Crystal record: LiSbOSe (R3m)

This crystal was modelled from LiSbOS (R3m; itself made from MgO by substitution) by replacing S by Se.

Structure relaxed by PBEsol in the program VASP. Also run on that structure: r2SCAN (VASP). Relaxed separately: the machine-learned potential SevenNet-l3i5.

Computing times, on virtual CPUs of a shared server
Method | k-points | One run
PBEsol (VASP) | 10×10×10 | 61 s on 1 CPU
r2SCAN (VASP) | 10×10×10 | 3.6 min on 1 CPU
SevenNet-l3i5 | n/a | under 1 s on 1 CPU
One run is the wall time to compute the 4-atom cell from scratch, at fixed geometry with those k-points, plus any analysis of its bands, orbitals and charges, which differs between methods.

A machine-learned potential finds that this structure, once disturbed, distorts and gains at least 182 meV per atom. In PBEsol, the conduction edge lies off the points of symmetry and was only roughly located, which at times puts the electron mass 10% or more off. In PBEsol, the valence edge lies off the points of symmetry and was only roughly located, which at times puts the hole mass 10% or more off.

data_LiSbOSe
_symmetry_space_group_name_H-M 'R3m'
_symmetry_Int_Tables_number 160
_cell_length_a 3.654
_cell_length_b 3.654
_cell_length_c 17.556
_cell_angle_alpha 90
_cell_angle_beta 90
_cell_angle_gamma 120
loop_
_atom_site_label
_atom_site_fract_x
_atom_site_fract_y
_atom_site_fract_z
Li1 0 0 0.5131
O1 0 0 0.2539
Se1 0 0 0.7521
Sb1 0 0 0.9809

Li has 3 O at 2.48 and 3 Se at 2.68 Å; Sb has 3 O at 2.36 and 3 Se at 2.80 Å.

At 0 K, local-orbital vdW-DF-C09 in the program SIESTA finds it unstable, with imaginary vibration at the zone centre (down to 89i cm⁻¹).

Property | PBEsol | SevenNet-l3i5 | r2SCAN
Band gap (eV) | 1.27 | n/a | 1.56
Formation energy (eV/atom) | −0.928 | −0.787 | n/a
Volume per atom (Å³) | 16.91 | 17.83 | n/a
Harmonic-mean electron mass (m_e) | 0.375 | n/a | 0.408
Harmonic-mean hole mass (m_e) | 0.57 | n/a | 0.60
Highest TO phonon at Γ (cm⁻¹) | n/a | 304 | n/a

In PBEsol the gap is indirect; the valence edge is mainly O p, Se p and Sb s.